Relaxed structures: SrS2

In SrS2, every Sr atom was replaced by Ca or Ba. Each began in the structure of SrS2, and the atoms and the lattice relaxed within its symmetry.

SrS2 (I4/mcm), relaxed in rMS-RPBEl (VASP):
{"group": "I4/mcm", "cell": {"a": 6.204, "c": 7.835}, "sites": [["S", "8h", 0.1206, 0.3794, 0], ["Sr", "4a", 0, 0, 0.25]]}

CaS2 (I4/mcm), relaxed in PBEsol (our DFT code):
{"group": "I4/mcm", "cell": {"a": 5.827, "c": 7.121}, "sites": [["Ca", "4a", 0, 0, 0.25], ["S", "8h", 0.1279, 0.3721, 0]]}

CaS2 (I4/mcm), relaxed in LDA (GPAW):
{"group": "I4/mcm", "cell": {"a": 5.771, "c": 7.024}, "sites": [["Ca", "4a", 0, 0, 0.25], ["S", "8h", 0.1287, 0.3713, 0]]}

CaS2 (I4/mcm), relaxed in rMS-RPBEl (VASP):
{"group": "I4/mcm", "cell": {"a": 5.987, "c": 7.361}, "sites": [["Ca", "4a", 0, 0, 0.25], ["S", "8h", 0.1245, 0.3755, 0]]}

BaS2 (I4/mcm), relaxed in r2SCAN (our DFT code):
{"group": "I4/mcm", "cell": {"a": 6.368, "c": 8.214}, "sites": [["Ba", "4a", 0, 0, 0.25], ["S", "8h", 0.1173, 0.3827, 0]]}

BaS2 (I4/mcm), relaxed in PBEsol (our DFT code):
{"group": "I4/mcm", "cell": {"a": 6.251, "c": 8.128}, "sites": [["Ba", "4a", 0, 0, 0.25], ["S", "8h", 0.1196, 0.3804, 0]]}

BaS2 (I4/mcm), relaxed in LDA (GPAW):
{"group": "I4/mcm", "cell": {"a": 6.204, "c": 8.068}, "sites": [["Ba", "4a", 0, 0, 0.25], ["S", "8h", 0.1201, 0.3799, 0]]}

BaS2 (I4/mcm), relaxed in rMS-RPBEl (VASP):
{"group": "I4/mcm", "cell": {"a": 6.437, "c": 8.329}, "sites": [["Ba", "4a", 0, 0, 0.25], ["S", "8h", 0.1163, 0.3837, 0]]}

CaS2 (I4/mcm), held on the lattice of SrS2, relaxed in r2SCAN (our DFT code):
{"group": "I4/mcm", "cell": {"a": 6.128, "c": 7.681}, "sites": [["Ca", "4a", 0, 0, 0.25], ["S", "8h", 0.1231, 0.3769, 0]]}

CaS2 (I4/mcm), held on the lattice of SrS2, relaxed in PBEsol (our DFT code):
{"group": "I4/mcm", "cell": {"a": 6.029, "c": 7.609}, "sites": [["Ca", "4a", 0, 0, 0.25], ["S", "8h", 0.1253, 0.3747, 0]]}

CaS2 (I4/mcm), held on the lattice of SrS2, relaxed in LDA (GPAW):
{"group": "I4/mcm", "cell": {"a": 5.974, "c": 7.523}, "sites": [["Ca", "4a", 0, 0, 0.25], ["S", "8h", 0.1262, 0.3738, 0]]}

CaS2 (I4/mcm), held on the lattice of SrS2, relaxed in rMS-RPBEl (VASP):
{"group": "I4/mcm", "cell": {"a": 6.204, "c": 7.835}, "sites": [["Ca", "4a", 0, 0, 0.25], ["S", "8h", 0.1216, 0.3784, 0]]}
